Relaxed structures: PdNiGeSi

Biaxial strain was applied to PdNiGeSi in the (001) plane. Positive strain is tensile. Indices refer to the conventional cell of the ordered crystal (Pmc21). The atoms and the rest of the lattice relaxed, so that the only stress is the imposed one.

PdNiGeSi (Pmc21), -1% biaxial strain in the (001) plane, relaxed in PBE (VASP):
{"group": "Pmc2_1", "cell": {"a": 3.414, "b": 6.004, "c": 5.578}, "sites": [["Ge", "2a", 0, 0.3092, 0.1779], ["Ni", "2a", 0, 0.0534, 0.5063], ["Pd", "2b", 0.5, 0.4264, 0.5044], ["Si", "2b", 0.5, 0.146, 0.8113]]}

PdNiGeSi (Pmc21), +1% biaxial strain in the (001) plane, relaxed in PBE (VASP):
{"group": "Pmc2_1", "cell": {"a": 3.483, "b": 6.125, "c": 5.452}, "sites": [["Ge", "2a", 0, 0.3113, 0.1772], ["Ni", "2a", 0, 0.0508, 0.5063], ["Pd", "2b", 0.5, 0.4261, 0.5068], ["Si", "2b", 0.5, 0.1425, 0.8096]]}

PdNiGeSi (Pmc21), +2% biaxial strain in the (001) plane, relaxed in PBE (VASP):
{"group": "Pmc2_1", "cell": {"a": 3.517, "b": 6.186, "c": 5.391}, "sites": [["Ge", "2a", 0, 0.3124, 0.1771], ["Ni", "2a", 0, 0.0491, 0.5062], ["Pd", "2b", 0.5, 0.4258, 0.5083], ["Si", "2b", 0.5, 0.1405, 0.8084]]}

PdNiGeSi (Pmc21), +2% biaxial strain in the (001) plane, other dimensions held, relaxed in PBE (VASP):
{"group": "Pmc2_1", "cell": {"a": 3.517, "b": 6.186, "c": 5.518}, "sites": [["Ge", "2a", 0, 0.3121, 0.1797], ["Ni", "2a", 0, 0.0484, 0.5044], ["Pd", "2b", 0.5, 0.4261, 0.5089], ["Si", "2b", 0.5, 0.1419, 0.8071]]}
